Trigonal Hf2ZrSnS8 from first principles

Hf2ZrSnS8 was built from Hf2ZrTiO8 (R3m; itself made from HfO2 by substitution) by replacing Ti by Ge, then replacing Ge by Sn, then replacing O by S.

We optimised the atoms and lattice with plane-wave PBE, keeping the symmetry. For comparison we relaxed it with the machine-learned potential SevenNet-l3i5.

Computing times, on virtual CPUs of a shared Intel Xeon (Granite Rapids) server
Method | k-points | One run
PBE | 9×9×9 | 3.4 min on 2 CPUs
r2SCAN | 9×9×9 | 6.7 min on 1 CPU
HSE06 | 5×5×5 | 7.1 min on 4 CPUs
SevenNet-l3i5 | n/a | under 1 s on 1 CPU
One run is the wall time to compute the 12-atom cell from scratch, at fixed geometry with those k-points, plus any analysis of its bands, orbitals and charges, which differs between methods.

A machine-learned potential finds that this structure, once disturbed, distorts and gains at least 191 meV per atom. The formation energy's elemental references include the S8 molecule. The density of states is a broadened average over interpolated bands, and can be 20% or more from the value at the Fermi level itself.

The crystal is trigonal, R3m (No. 160, hexagonal axes), with a = 4.540 Å, c = 43.191 Å. Its sites are S 3a (0, 0, 0.9312), 3a (0, 0, 0.3098), 3a (0, 0, 0.1888), 3a (0, 0, 0.5674), 3a (0, 0, 0.4467), 3a (0, 0, 0.8311), 3a (0, 0, 0.6702), 3a (0, 0, 0.0542); Sn 3a (0, 0, 0.7503); Zr 3a (0, 0, 0.9960); Hf 3a (0, 0, 0.2497), 3a (0, 0, 0.5046).

At 0 K, SevenNet-l3i5 finds it unstable, with imaginary vibration in a supercell of 48 atoms (down to 42i cm⁻¹).

Formation energy (eV/atom): PBE gives −0.972, SevenNet-l3i5 gives −1.042
Volume per atom (Å³): PBE gives 21.41, SevenNet-l3i5 gives 21.07
Bulk modulus (GPa): SevenNet-l3i5 gives 63
Density of states within 0.4 eV of E_F (states/eV per atom): PBE gives 0.32

It has no band gap in PBE, and the states at the Fermi level are mainly S p.